Relaxed structures from a DFT study of interstitial W in Si2ON2 (Cmc21)

They can include metastable forms and reference structures, such as a clean host or a free molecule. Learned potentials proposed many of the starting structures, and made any amorphous part.

A periodic cell (N64O32Si64W, charge +1, atomic moments summing to 2.6 μB), relaxed in r2SCAN:
161
Lattice="-8.8846 0 9.712 8.8846 0 9.712 -8.8846 11.0019 0" pbc="T T T"
N -6.358 7.517 0.77
Si -2.88 1.929 2.424
Si -1.576 4.667 2.415
Si -6.001 7.376 2.435
Si -7.324 10.127 2.417
O -4.427 7.07 2.698
O -8.9 9.822 2.666
N 1.939 0.64 3.154
N -1.942 0.69 3.172
N -2.512 3.443 3.18
N -6.94 6.142 3.171
N -6.385 8.896 3.172
Si -1.566 0.839 4.844
Si 1.575 0.79 4.831
Si -6.025 3.558 4.817
Si -7.309 6.293 4.839
Si -1.562 6.331 4.841
Si -6.014 9.04 4.845
Si -2.879 3.592 4.853
Si -11.752 9.089 4.852
O 0.01 1.145 5.086
O -4.455 3.898 5.089
O -8.877 6.645 5.087
O -4.444 9.378 5.107
N -6.373 2.032 5.575
N 2.522 2.021 5.578
N -2.484 2.089 5.604
N -6.96 4.778 5.59
N -1.957 4.845 5.629
N -6.349 7.518 5.596
N -2.463 7.58 5.617
N -10.83 10.333 5.6
N -6.948 10.28 5.587
Si -6.007 1.903 7.249
Si 1.588 4.579 7.215
Si -2.864 1.94 7.271
Si 2.891 1.879 7.256
Si -7.325 4.642 7.26
Si -1.532 4.662 7.286
Si -11.703 7.435 7.268
Si -5.977 7.374 7.27
Si -2.839 7.432 7.286
Si -7.301 10.14 7.262
Si -10.441 10.188 7.269
Si -1.645 10.214 7.268
O -4.436 1.597 7.514
O 4.46 1.553 7.509
O -8.896 4.331 7.52
O 0.02 4.261 7.498
O -4.386 7.023 7.546
O -8.876 9.838 7.52
N 1.938 6.115 7.93
W 0.326 7.615 7.9
N -6.926 0.631 8.01
N -1.936 0.699 8.022
N 1.951 0.652 8.012
N -6.418 3.387 8.013
N 2.534 3.398 7.998
N -2.522 3.474 8.032
N -6.925 6.146 8.019
N -10.812 6.186 8.028
N -11.361 8.942 8.019
N -6.357 8.896 8.006
N -2.508 8.947 8.046
N -1.683 6.293 8.054
Si -7.317 0.783 9.695
Si -1.584 0.825 9.7
Si 1.565 0.814 9.682
Si 7.304 0.839 9.715
Si -6.054 3.535 9.684
Si -11.776 3.59 9.705
Si -2.919 3.56 9.707
Si 2.845 3.591 9.688
Si -10.459 6.335 9.705
Si -7.319 6.301 9.687
Si -14.952 9.005 9.706
Si -11.779 9.078 9.678
Si -6.027 9.059 9.686
Si -2.901 9.093 9.729
Si -1.581 6.322 9.849
Si 1.399 6.413 9.752
O -13.379 9.381 9.791
O -8.883 1.133 9.924
O -0.009 1.13 9.943
O -4.49 3.867 9.928
O -8.884 6.654 9.945
O -4.466 9.43 9.948
O 4.421 3.91 9.951
N -6.389 2.016 10.436
N 2.489 2.06 10.431
N -6.979 4.777 10.431
N 1.882 4.822 10.405
N -6.375 7.539 10.433
N -15.861 10.264 10.438
N -6.966 10.294 10.429
N -2.516 2.06 10.451
N 6.383 2.081 10.462
N -10.841 4.827 10.459
N -2.045 4.803 10.475
O -0.105 6.483 10.527
N -11.401 7.575 10.453
N -2.571 7.573 10.467
N -10.878 10.322 10.455
N -1.952 10.324 10.461
Si -6.017 1.877 12.109
Si -2.881 1.914 12.127
Si 2.862 1.913 12.102
Si -7.326 4.629 12.105
Si -1.592 4.66 12.136
Si 1.535 4.654 12.091
Si -11.753 7.418 12.13
Si -6.03 7.397 12.106
Si -10.473 10.17 12.12
Si -7.332 10.156 12.1
Si -1.582 10.175 12.138
Si -2.901 7.423 12.158
O -4.447 1.556 12.365
O 4.434 1.592 12.366
O -8.895 4.313 12.376
O -0.029 4.299 12.385
O -4.467 7.086 12.404
O -8.902 9.834 12.355
N -6.385 3.392 12.85
N -6.959 6.148 12.844
N -1.942 0.68 12.879
N 1.938 0.66 12.856
N -2.524 3.422 12.886
N 2.483 3.417 12.856
N -10.805 6.187 12.885
N -1.97 6.175 12.891
N -11.392 8.93 12.887
N -6.405 8.911 12.855
N -2.521 8.941 12.888
Si -1.573 0.838 14.547
Si 1.574 0.81 14.523
Si -6.006 3.524 14.519
Si -7.297 6.272 14.513
Si -6.004 9.049 14.514
Si -2.874 3.581 14.557
Si -1.566 6.327 14.553
Si -11.76 9.078 14.554
O 0.006 1.121 14.807
O -4.451 3.889 14.8
O -8.861 6.644 14.814
O -4.449 9.402 14.811
N -6.33 7.51 15.248
N -2.486 2.076 15.315
N -6.966 4.751 15.252
N -1.954 4.824 15.314
N -2.485 7.577 15.307
N -10.846 10.331 15.312
N -6.958 10.278 15.28
Si -5.945 7.326 16.905
Si -7.314 10.18 16.935
Si -2.87 1.94 16.983
Si -1.578 4.673 16.985
O -4.402 7.116 17.245
O -8.924 9.794 17.245
N -1.932 0.705 17.745
N -2.521 3.445 17.742
N -6.594 8.777 17.721

A periodic cell (N64O32Si64W, charge +3, atomic moments summing to 2.7 μB), relaxed in r2SCAN:
161
Lattice="-8.8846 0 9.712 8.8846 0 9.712 -8.8846 11.0019 0" pbc="T T T"
N -2.194 2.169 0.811
N -6.396 7.568 0.763
Si -6.031 7.415 2.437
Si -2.812 1.928 2.469
Si -1.658 4.737 2.507
Si -7.311 10.162 2.451
O -8.885 9.84 2.641
O -4.457 7.085 2.685
N -1.902 0.689 3.201
N 1.903 0.688 3.202
N -2.487 3.447 3.217
N -6.958 6.175 3.184
N -6.382 8.933 3.191
Si -6.014 3.579 4.842
Si -1.563 0.819 4.893
Si 1.563 0.819 4.893
Si -2.878 3.585 4.908
Si -7.319 6.329 4.854
Si -1.579 6.354 4.896
Si -11.755 9.074 4.868
Si -6.014 9.074 4.868
O 0 1.173 5.139
O -4.446 3.917 5.114
O -8.884 6.658 5.128
O -4.447 9.417 5.113
N -6.373 2.064 5.595
N -2.505 2.065 5.62
N 2.505 2.065 5.62
N -6.96 4.806 5.602
N -1.931 4.827 5.621
N -6.377 7.556 5.612
N -2.511 7.583 5.623
N -10.818 10.308 5.62
N -6.951 10.307 5.62
Si -5.982 1.911 7.247
Si -2.854 1.915 7.3
Si 2.853 1.915 7.3
Si -7.315 4.667 7.263
Si -1.566 4.673 7.302
Si 1.565 4.673 7.303
Si -11.768 7.417 7.279
Si -6.001 7.417 7.279
Si -2.873 7.415 7.296
Si -10.45 10.155 7.295
Si -7.319 10.156 7.295
Si -1.581 10.153 7.261
O 0 4.326 7.545
O -8.885 9.814 7.549
O -4.428 1.601 7.554
O 4.428 1.601 7.554
O -8.885 4.323 7.59
O -4.44 7.076 7.551
N -6.881 0.66 8.018
N -1.93 0.671 8.039
N 1.93 0.671 8.04
N -6.392 3.415 8.028
N -2.52 3.441 8.041
N 2.519 3.441 8.041
N -10.833 6.163 8.042
N -6.936 6.162 8.043
N -1.932 6.185 8.044
N 1.932 6.185 8.044
N -11.387 8.915 8.045
N -6.382 8.915 8.046
N -2.496 8.927 8.044
Si -7.266 0.754 9.65
Si -1.564 0.812 9.713
Si 1.565 0.812 9.713
Si 7.266 0.754 9.65
O -8.885 1.216 9.747
Si -6.011 3.576 9.673
Si -2.866 3.568 9.716
Si 2.866 3.568 9.716
Si -1.569 6.322 9.719
Si 1.568 6.322 9.719
Si -10.44 6.37 9.687
Si -7.329 6.37 9.687
Si -14.894 9.056 9.713
Si -11.764 9.071 9.712
Si -6.006 9.071 9.712
Si -2.875 9.055 9.713
O 0 1.139 9.979
O -4.476 3.845 10.011
O 4.476 3.845 10.011
O 0 6.633 9.98
O -8.885 6.694 9.967
O -13.332 9.399 9.975
O -4.437 9.398 9.976
N -2.502 2.056 10.45
N -10.655 4.73 10.446
N -7.114 4.73 10.447
N 2.502 2.057 10.45
N -6.69 2.169 10.523
W -8.885 3.224 10.49
N -1.97 4.818 10.47
N 1.97 4.818 10.47
N -11.413 7.531 10.471
N -6.357 7.531 10.471
N -2.489 7.567 10.475
N -15.82 10.326 10.476
N -10.824 10.299 10.464
N -6.945 10.299 10.464
N -1.95 10.326 10.476
Si -2.893 1.92 12.114
Si 2.893 1.92 12.114
Si -1.572 4.66 12.137
Si 1.571 4.66 12.138
Si -2.854 7.415 12.148
Si -10.459 10.18 12.139
Si -7.31 10.18 12.139
O -4.5 1.61 12.238
O 4.5 1.61 12.239
Si -6.073 1.928 12.181
Si -7.227 4.737 12.219
Si -11.789 7.456 12.15
Si -5.981 7.456 12.151
Si -1.574 10.162 12.163
O -8.885 4.391 12.27
O 0 4.318 12.372
O -4.428 7.085 12.397
O -8.885 9.878 12.406
N -1.987 0.682 12.886
N 1.986 0.682 12.887
N -6.397 3.447 12.929
N -2.53 3.428 12.88
N 2.53 3.428 12.88
N -10.847 6.221 12.918
N -6.923 6.221 12.919
N -1.927 6.175 12.896
N -11.396 8.944 12.894
N -6.374 8.945 12.894
N -2.503 8.933 12.903
Si -1.573 0.831 14.548
Si 1.572 0.831 14.548
Si -6.007 3.586 14.62
Si -2.87 3.579 14.554
Si -1.564 6.329 14.566
Si -7.305 6.354 14.608
Si -11.765 9.09 14.569
Si -6.004 9.09 14.569
O 0 1.166 14.783
O -4.438 3.917 14.826
O -8.885 6.666 14.794
O -4.438 9.416 14.825
N -2.512 2.064 15.307
N -6.954 4.827 15.333
N -1.925 4.806 15.314
N -6.373 7.583 15.335
N -2.507 7.556 15.324
N -10.817 10.32 15.309
N -6.953 10.32 15.309
Si -2.903 1.911 16.959
Si -1.57 4.667 16.975
Si -6.012 7.415 17.008
Si -7.305 10.152 16.973
O -4.445 7.076 17.263
O -8.885 9.903 17.266
N -2.004 0.661 17.73
N -2.493 3.415 17.739
N -6.389 8.927 17.756
Si -2.874 3.576 19.385

A periodic cell (N64O32Si64W, charge +2, atomic moments summing to 1.8 μB), relaxed in r2SCAN:
161
Lattice="-8.8846 0 9.712 8.8846 0 9.712 -8.8846 11.0019 0" pbc="T T T"
N -6.388 7.564 0.783
Si -2.87 1.915 2.437
Si -1.565 4.661 2.423
Si -6.005 7.419 2.464
Si -10.449 10.17 2.455
Si -7.316 10.18 2.45
O -4.437 7.085 2.685
O -8.881 9.832 2.702
N -1.937 0.679 3.192
N 1.934 0.69 3.191
N -2.504 3.431 3.182
N -6.948 6.179 3.191
N -6.38 8.937 3.189
Si -1.569 6.322 4.834
Si -1.568 0.833 4.866
Si 1.567 0.841 4.865
Si -6.013 3.584 4.865
Si -2.879 3.571 4.851
Si -7.316 6.331 4.868
Si -11.744 9.078 4.871
Si -6.024 9.086 4.865
O -0.001 1.171 5.116
O -4.442 3.913 5.115
O -8.885 6.665 5.114
O -4.45 9.407 5.115
N -6.392 2.073 5.613
N -2.506 2.07 5.618
N 2.501 2.082 5.617
N -6.946 4.82 5.613
N -1.942 4.82 5.605
N -6.37 7.566 5.613
N -2.513 7.564 5.582
N -10.816 10.319 5.614
N -6.95 10.327 5.612
Si -2.86 7.413 7.241
Si -6.017 1.94 7.283
Si -2.882 1.919 7.286
Si 2.876 1.934 7.286
Si -1.557 4.622 7.257
Si 1.56 4.649 7.263
Si -7.312 4.679 7.286
Si -11.769 7.418 7.29
Si -6.008 7.431 7.285
Si -10.454 10.175 7.289
Si -7.318 10.185 7.286
O -4.453 1.593 7.539
O 4.445 1.597 7.541
O 0.003 4.298 7.526
O -8.882 4.364 7.542
O -8.884 9.848 7.547
O -4.408 7.135 7.561
N -6.951 0.684 8.039
N -1.944 0.688 8.037
N 1.938 0.7 8.034
N -6.392 3.435 8.044
N -2.523 3.451 8.041
N 2.526 3.469 8.04
N -10.849 6.176 8.04
N -6.918 6.185 8.038
N -1.816 6.221 8.019
N 1.79 6.259 8.017
N -11.397 8.933 8.027
N -6.375 8.944 8.024
W -0.094 7.733 8.098
N -2.254 8.837 8.088
Si -7.313 0.833 9.725
Si -1.572 0.821 9.71
Si 1.575 0.828 9.709
Si 7.312 0.824 9.729
Si -11.736 3.572 9.718
Si -6.03 3.581 9.718
Si -2.896 3.552 9.721
Si 2.9 3.561 9.719
Si -10.454 6.33 9.708
Si -7.309 6.338 9.708
Si -14.928 9.079 9.741
Si -11.766 9.075 9.699
Si -5.994 9.084 9.693
Si -2.822 9.062 9.748
Si -1.642 6.29 9.773
Si 1.636 6.295 9.765
O -8.887 1.154 9.936
O -0.004 6.544 9.918
O -8.882 6.669 9.943
O -13.354 9.396 9.899
O -4.396 9.397 9.857
O 0.001 1.139 9.969
O -4.457 3.902 9.963
O 4.462 3.903 9.965
N -6.388 2.066 10.472
N -2.509 2.054 10.467
N 2.508 2.064 10.464
N 6.384 2.055 10.473
N -10.809 4.814 10.463
N -6.952 4.824 10.466
N -1.979 4.794 10.488
N 1.981 4.804 10.484
N -2.514 7.547 10.507
N -11.399 7.564 10.456
N -6.362 7.574 10.454
N -15.849 10.317 10.478
N -10.843 10.313 10.458
N -6.911 10.322 10.458
N -1.91 10.305 10.482
Si -6.016 1.925 12.148
Si -2.878 1.912 12.142
Si 2.877 1.92 12.139
Si -7.318 4.67 12.137
Si -11.753 7.414 12.127
Si -6.018 7.423 12.13
Si -10.453 10.166 12.125
Si -7.31 10.174 12.124
Si -1.579 4.652 12.163
Si 1.581 4.66 12.16
Si -2.885 7.409 12.189
O -4.447 1.589 12.392
O 4.444 1.586 12.393
O -8.883 4.333 12.399
O 0.002 4.344 12.361
O -4.454 7.083 12.413
O -8.881 9.841 12.369
N -1.94 0.674 12.884
N 1.935 0.686 12.881
N -6.377 3.442 12.896
N -2.501 3.417 12.908
N 2.507 3.427 12.904
N -10.815 6.179 12.883
N -6.962 6.192 12.883
N -1.94 6.169 12.909
N -11.39 8.928 12.879
N -6.372 8.94 12.878
N -2.5 8.927 12.907
Si -1.579 0.836 14.55
Si 1.576 0.844 14.548
Si -7.315 6.337 14.55
Si -11.778 9.079 14.536
Si -5.989 9.088 14.537
Si -6.006 3.584 14.566
Si -2.87 3.576 14.579
Si -1.569 6.324 14.585
O -0.002 1.116 14.826
O -4.438 3.913 14.828
O -8.887 6.671 14.846
O -4.431 9.408 14.828
N -2.498 2.062 15.328
N -6.937 4.836 15.321
N -1.933 4.81 15.327
N -6.379 7.58 15.299
N -2.516 7.557 15.329
N -10.865 10.323 15.305
N -6.898 10.337 15.301
Si -10.487 10.22 16.947
Si -7.257 10.222 16.948
Si -2.873 1.931 16.998
Si -1.569 4.671 17.001
Si -6.029 7.434 16.962
O -8.874 9.778 17.096
O -4.481 7.111 17.27
N -1.944 0.666 17.755
N -2.484 3.423 17.758
N -6.542 8.887 17.787

A periodic cell (N32O16Si32W, charge +2, atomic moments summing to 1.8 μB), relaxed in r2SCAN:
81
Lattice="8.8846 -5.5009 0 -8.8846 -5.5009 0 0 -5.5009 -9.712" pbc="T T T"
Si -2.893 -12.901 -9.691
Si 2.892 -12.901 -9.691
Si -1.566 -10.151 -9.697
Si 1.566 -10.151 -9.697
Si -7.314 -10.139 -9.71
Si 7.315 -10.139 -9.71
O 0 -15.287 -9.489
O -4.46 -12.552 -9.466
O 4.458 -12.552 -9.461
O 0 -9.822 -9.438
N -2.515 -14.413 -8.956
N 2.515 -14.413 -8.956
N -6.979 -11.667 -8.956
N -1.946 -11.663 -8.961
N 1.944 -11.664 -8.962
N 6.978 -11.668 -8.956
N -2.511 -8.913 -8.971
N 2.511 -8.913 -8.97
Si -1.564 -11.798 -7.292
Si 1.561 -11.798 -7.293
Si -2.892 -9.071 -7.305
Si 2.89 -9.072 -7.305
Si -6.012 -9.045 -7.292
Si 6.01 -9.045 -7.292
Si -1.605 -6.322 -7.281
Si 1.605 -6.321 -7.281
O -0.002 -12.122 -7.032
O -4.453 -9.399 -7.014
O 4.451 -9.4 -7.014
O 0 -6.719 -6.939
N -2.472 -13.047 -6.535
N 2.47 -13.046 -6.536
N -6.946 -10.296 -6.547
N -1.932 -10.28 -6.537
N 1.929 -10.28 -6.538
N 6.945 -10.296 -6.547
N -2.562 -7.546 -6.531
N 2.562 -7.546 -6.531
Si -1.573 -10.093 -4.87
Si 1.567 -10.093 -4.87
Si -3.027 -7.452 -4.873
Si 3.026 -7.455 -4.873
Si -6.134 -7.374 -4.86
Si 6.134 -7.375 -4.859
Si -1.65 -4.692 -4.885
Si 1.651 -4.693 -4.885
O -0.002 -9.474 -4.659
W 0.001 -6.982 -4.713
O -4.561 -7.067 -4.572
O 4.561 -7.077 -4.57
O 0.001 -4.808 -4.601
N -1.808 -11.631 -4.115
N 1.804 -11.633 -4.117
N -6.511 -8.887 -4.087
N -2.595 -8.936 -4.107
N 2.589 -8.937 -4.106
N 6.516 -8.886 -4.086
N -2.056 -6.216 -4.108
N 2.058 -6.216 -4.109
O 0.001 -6.705 -2.526
Si -2.93 -9.081 -2.418
Si 2.928 -9.083 -2.419
Si -7.335 -6.282 -2.411
Si -1.652 -6.331 -2.406
Si 1.654 -6.331 -2.407
Si 7.332 -6.282 -2.41
Si -2.811 -3.541 -2.42
Si 2.811 -3.541 -2.419
O -4.506 -9.39 -2.199
O 4.505 -9.394 -2.208
O -0.002 -12.096 -2.088
N -1.978 -10.29 -1.666
N 1.977 -10.291 -1.667
N -2.516 -7.572 -1.656
N 2.518 -7.572 -1.657
N -6.409 -7.535 -1.68
N 6.404 -7.534 -1.679
N -1.893 -4.81 -1.676
N 1.893 -4.81 -1.676
Si -2.859 -1.891 -0.004
Si 2.857 -1.891 -0.006

A periodic cell (N64O32Si64W, charge -2), relaxed in r2SCAN:
161
Lattice="-8.8846 0 9.712 8.8846 0 9.712 -8.8846 11.0019 0" pbc="T T T"
N -2.407 2.169 0.744
N -6.372 7.576 0.767
Si -2.811 2.009 2.432
Si -5.976 7.423 2.436
Si -7.304 10.184 2.428
O -8.888 9.854 2.632
O -4.412 7.09 2.683
N -1.928 0.711 3.176
N 1.937 0.695 3.178
N -2.468 3.472 3.223
N -6.922 6.185 3.182
N -6.378 8.937 3.181
Si -1.572 0.848 4.857
Si 1.579 0.838 4.858
Si -6.017 3.571 4.858
Si -2.862 3.607 4.87
Si -7.306 6.333 4.855
Si -1.526 6.325 4.865
Si -11.77 9.093 4.851
Si -6.002 9.081 4.858
O 0.004 1.134 5.116
O -4.452 3.884 5.118
O -8.881 6.67 5.072
O -4.43 9.416 5.09
N -6.383 2.055 5.607
N -2.486 2.086 5.626
N 2.495 2.075 5.625
N -6.961 4.809 5.594
N -6.375 7.57 5.605
N -2.508 7.566 5.616
N -10.848 10.336 5.605
N -6.925 10.325 5.609
N -2.008 4.863 5.668
Si -5.997 1.93 7.278
Si -2.85 1.931 7.292
Si 2.856 1.92 7.292
Si -7.324 4.672 7.278
Si -1.576 4.7 7.299
Si 1.582 4.691 7.299
Si -11.715 7.416 7.286
Si -6.056 7.402 7.299
Si -2.896 7.423 7.28
Si -10.462 10.175 7.279
Si -7.308 10.166 7.282
Si -1.581 10.176 7.283
O -4.426 1.601 7.531
O 4.433 1.592 7.527
O -8.889 4.208 7.5
O 0.002 4.392 7.544
O -4.468 7.089 7.538
O -8.887 9.868 7.488
N -6.923 0.683 8.034
N -1.937 0.682 8.044
N 1.946 0.671 8.046
N -6.349 3.446 8.014
N -10.729 6.208 7.978
N -7.037 6.19 7.998
N -11.384 8.939 8.033
N -6.394 8.927 8.038
N -2.519 8.944 8.04
N -2.467 3.432 8.056
N 2.469 3.42 8.057
N -1.958 6.203 8.065
N 1.97 6.19 8.067
Si -7.288 0.837 9.705
Si -1.568 0.812 9.717
Si 1.573 0.805 9.718
Si 7.3 0.852 9.701
Si -2.829 3.577 9.721
Si 2.833 3.567 9.722
Si -11.793 3.669 9.681
Si -5.973 3.651 9.694
Si 1.58 6.34 9.726
Si -10.219 6.385 9.685
Si -7.577 6.358 9.704
Si -1.568 6.35 9.724
O -8.891 7.405 9.658
Si -11.724 9.039 9.723
Si -6.054 9.023 9.727
Si -14.873 9.079 9.713
Si -2.9 9.089 9.712
O -8.878 1.151 9.94
O 0.003 1.149 9.955
O -4.396 3.895 9.962
O 4.399 3.886 9.965
O 0.007 6.685 9.965
O -13.305 9.399 9.954
O -4.472 9.383 9.961
W -8.893 4.109 10.378
N -10.904 4.917 10.378
N -6.863 4.888 10.417
N -6.444 2.139 10.458
N -2.477 2.066 10.473
N 2.484 2.057 10.475
N -1.913 4.828 10.474
N 1.916 4.817 10.477
N -11.364 7.54 10.453
N -6.419 7.524 10.458
N -2.496 7.589 10.476
N -15.8 10.334 10.465
N -10.824 10.314 10.47
N -6.947 10.305 10.471
N -1.98 10.353 10.462
Si -2.889 1.92 12.135
Si 2.9 1.915 12.135
Si -6.057 1.989 12.148
Si -11.697 7.36 12.119
Si -6.065 7.355 12.119
Si -2.901 7.434 12.142
Si -10.463 10.158 12.141
Si -7.301 10.152 12.143
Si -1.584 10.197 12.136
Si -1.571 4.683 12.151
Si 1.576 4.673 12.155
O -4.472 1.621 12.332
O 4.488 1.636 12.317
Si -10.095 4.602 12.325
Si -7.639 4.596 12.301
O 0.001 4.362 12.421
O -4.463 7.092 12.383
O -8.882 9.895 12.412
N -1.975 0.672 12.895
N 1.994 0.662 12.899
N -2.5 3.431 12.888
N 2.501 3.421 12.894
N -6.404 3.457 12.93
N -10.748 6.182 12.907
N -7.004 6.171 12.908
N -1.952 6.198 12.888
N -11.373 8.91 12.888
N -6.395 8.902 12.889
N -2.514 8.953 12.887
O -8.867 4.49 13.518
Si -1.574 0.819 14.559
Si 1.585 0.811 14.562
Si -6.018 3.597 14.579
Si -2.864 3.578 14.564
Si -7.357 6.311 14.574
Si -1.573 6.344 14.562
Si -6.026 9.049 14.557
Si -11.744 9.058 14.555
O 0.006 1.143 14.775
O -4.429 3.881 14.829
O -4.457 9.417 14.803
O -8.882 6.745 14.989
N -2.491 2.064 15.315
N -1.925 4.82 15.297
N -6.373 7.554 15.325
N -2.505 7.583 15.306
N -10.823 10.314 15.32
N -6.95 10.303 15.322
N -6.871 4.851 15.381
Si -2.885 1.938 16.983
Si -1.565 4.683 16.981
Si -5.988 7.414 16.989
Si -7.306 10.167 16.997
O -4.413 7.091 17.243
O -8.887 9.869 17.26
N -1.951 0.698 17.743
N -2.548 3.459 17.712
N -6.374 8.93 17.753

A periodic cell (N32O16Si32W, charge -1, atomic moments summing to 0.9 μB), relaxed in r2SCAN:
81
Lattice="8.8846 -5.5009 0 -8.8846 -5.5009 0 0 -5.5009 -9.712" pbc="T T T"
Si -2.787 -12.895 -9.679
Si 2.858 -12.915 -9.692
Si -7.371 -10.143 -9.696
Si -1.541 -10.135 -9.694
Si -2.89 -7.408 -9.692
Si 2.756 -7.405 -9.682
O -4.459 -12.566 -9.648
O -0.066 -15.341 -9.482
O 0.038 -9.84 -9.468
O 4.426 -12.635 -9.393
N -2.514 -14.4 -8.91
N 2.44 -14.41 -8.929
N 1.963 -11.656 -8.941
N -6.972 -11.639 -8.902
N -1.945 -11.629 -8.899
N 6.888 -11.647 -8.943
N -2.468 -8.902 -8.928
N 2.488 -8.908 -8.911
Si -1.541 -11.81 -7.254
Si 1.605 -11.821 -7.269
Si -6.035 -9.082 -7.261
Si -2.879 -9.077 -7.26
Si 2.851 -9.057 -7.252
Si 6.006 -9.052 -7.252
Si -1.636 -6.315 -7.271
Si 1.51 -6.315 -7.255
O -4.457 -9.447 -7.066
O 0.031 -12.157 -7.022
O 4.429 -9.344 -6.998
O -0.063 -6.657 -7.025
N -2.469 -13.055 -6.51
N 2.536 -13.056 -6.499
N -7.001 -10.309 -6.529
N -1.911 -10.302 -6.528
N 1.964 -10.321 -6.502
N 6.894 -10.315 -6.502
N 2.437 -7.56 -6.51
N -2.569 -7.548 -6.499
Si -1.549 -10.185 -4.856
Si 1.52 -4.691 -4.856
Si 1.586 -10.182 -4.832
Si -6.065 -7.473 -4.791
Si -2.854 -7.469 -4.79
Si 2.849 -7.421 -4.848
Si 6.007 -7.417 -4.848
Si -1.616 -4.678 -4.833
O 4.427 -7.144 -4.685
O 0.02 -9.854 -4.606
O -0.048 -4.358 -4.607
O -4.459 -7.127 -4.446
N -1.944 -11.693 -4.104
N 1.908 -11.694 -4.069
N -6.433 -8.991 -4.143
N -2.487 -8.99 -4.145
N 2.508 -8.937 -4.085
N 6.353 -8.931 -4.084
N -1.944 -6.187 -4.07
N 1.913 -6.199 -4.104
O 4.42 -5.038 -2.897
Si -3.276 -9.382 -2.595
Si 3.231 -3.873 -2.587
Si 2.862 -9.073 -2.408
Si -7.412 -6.278 -2.392
Si -1.502 -6.27 -2.392
Si 1.638 -6.296 -2.408
Si 7.216 -6.29 -2.408
Si -2.884 -3.566 -2.407
O 0.066 -6.574 -2.152
O -4.453 -3.979 -2.158
O -0.098 -12.065 -2.146
W -4.457 -7.428 -2.137
N -2.077 -10.303 -1.666
N 1.87 -10.248 -1.663
N 2.54 -7.559 -1.66
N 6.312 -7.551 -1.66
N 2.041 -4.809 -1.663
N -1.882 -4.733 -1.663
N -6.559 -7.452 -1.582
N -2.367 -7.429 -1.577
Si 1.618 -4.645 -0.027
Si 7.235 -4.637 -0.031

A periodic cell (N32O16Si32W, atomic moments summing to 1.7 μB), relaxed in r2SCAN:
81
Lattice="8.8846 -5.5009 0 -8.8846 -5.5009 0 0 -5.5009 -9.712" pbc="T T T"
Si 2.839 -7.505 -9.707
O -4.473 -12.607 -9.61
Si -1.278 -10.045 -9.589
O 0.001 -15.378 -9.514
O 4.421 -12.598 -9.507
Si 1.286 -10.083 -9.507
N 2.493 -14.452 -8.997
N -2.495 -14.397 -8.998
N -6.952 -11.73 -8.983
N 1.863 -11.703 -9
N 6.919 -11.668 -8.987
N -1.904 -11.643 -9.013
N -2.492 -8.922 -8.971
N 2.539 -8.993 -8.932
O -0.019 -9.999 -8.419
Si 1.531 -11.855 -7.312
Si -1.536 -11.797 -7.33
Si -6.022 -9.103 -7.325
Si -2.877 -9.083 -7.309
Si 2.908 -9.139 -7.276
Si 6.041 -9.056 -7.319
Si 1.57 -6.381 -7.306
Si -1.572 -6.33 -7.317
O -4.452 -9.412 -7.071
O -0.006 -6.686 -7.067
O 4.486 -9.423 -7.023
O -0.011 -12.243 -6.946
N 2.491 -13.099 -6.572
N -2.508 -13.04 -6.581
N -6.944 -10.358 -6.575
N 6.99 -10.298 -6.577
N -2.516 -7.557 -6.561
N 2.501 -7.619 -6.551
N 2.014 -10.392 -6.51
N -1.993 -10.329 -6.525
Si -1.579 -10.167 -4.886
Si 1.583 -10.218 -4.874
Si -6.003 -7.455 -4.912
Si 2.873 -7.472 -4.889
Si -2.869 -7.41 -4.892
Si 6.009 -7.412 -4.914
Si -1.557 -4.661 -4.902
Si 1.591 -4.717 -4.904
O 0.007 -9.889 -4.629
O -4.444 -7.094 -4.627
O 4.436 -7.12 -4.627
O 0.024 -4.341 -4.6
N -6.342 -8.979 -4.164
N 1.926 -6.242 -4.165
N -1.977 -11.671 -4.122
N 1.939 -11.742 -4.112
N 2.515 -8.981 -4.115
N -2.484 -8.912 -4.123
N 6.402 -8.917 -4.149
N -1.937 -6.168 -4.15
Si -2.86 -9.037 -2.456
Si -7.325 -6.351 -2.462
Si 1.567 -6.406 -2.49
Si -1.543 -6.327 -2.479
Si 7.242 -6.299 -2.462
Si 2.884 -3.667 -2.492
Si -2.853 -3.595 -2.474
Si 2.899 -9.123 -2.447
O 0.003 -6.77 -2.26
O 4.475 -9.473 -2.203
O -4.435 -9.375 -2.186
O 8.837 -6.734 -2.211
N 1.875 -4.867 -1.797
N -1.782 -4.757 -1.764
N 1.96 -10.378 -1.693
N -1.946 -10.296 -1.702
N -6.616 -7.733 -1.659
N 2.519 -7.608 -1.713
N 6.405 -7.587 -1.69
N -2.51 -7.522 -1.718
W 0.155 -3.521 -1.635
Si -2.86 -7.361 -0.037
Si 2.834 -7.408 -0.025
Si -7.308 -4.706 -0.012
Si 7.3 -4.655 -0.019
Si -2.888 -1.934 -0.004
